Relaxed structures: Pd3Co3GeSi2

In Pd3Co3GeSi2, the spins of the Co atoms were started parallel, alternating in sign from one plane of Co to the next, or absent. The atoms, the lattice and the sizes of the moments relaxed in each state.

Pd3Co3GeSi2 (P-6), spins ferromagnetic, relaxed in PBE (VASP):
{"group": "P-6", "cell": {"a": 6.12, "c": 3.625}, "sites": [["Co", "3j", 0.0009, 0.2471, 0], ["Ge", "1e", "2/3", "1/3", 0], ["Pd", "3k", 0.0181, 0.6076, 0.5], ["Si", "1b", 0, 0, 0.5], ["Si", "1c", "1/3", "2/3", 0]]}

Pd3Co3GeSi2 (P-6), spins alternating (0001) planes, relaxed in PBE (VASP):
{"group": "P-6", "cell": {"a": 6.103, "c": 3.64}, "sites": [["Co", "3j", 0.4203, 0.086, 0], ["Ge", "1a", 0, 0, 0], ["Pd", "3k", 0.0785, 0.7271, 0.5], ["Si", "1c", "1/3", "2/3", 0], ["Si", "1f", "2/3", "1/3", 0.5]]}

Pd3Co3GeSi2 (P-6), no spin, relaxed in PBE (VASP):
{"group": "P-6", "cell": {"a": 6.081, "c": 3.655}, "sites": [["Co", "3j", 0.002, 0.2483, 0], ["Ge", "1e", "2/3", "1/3", 0], ["Pd", "3k", 0.0168, 0.6045, 0.5], ["Si", "1b", 0, 0, 0.5], ["Si", "1c", "1/3", "2/3", 0]]}
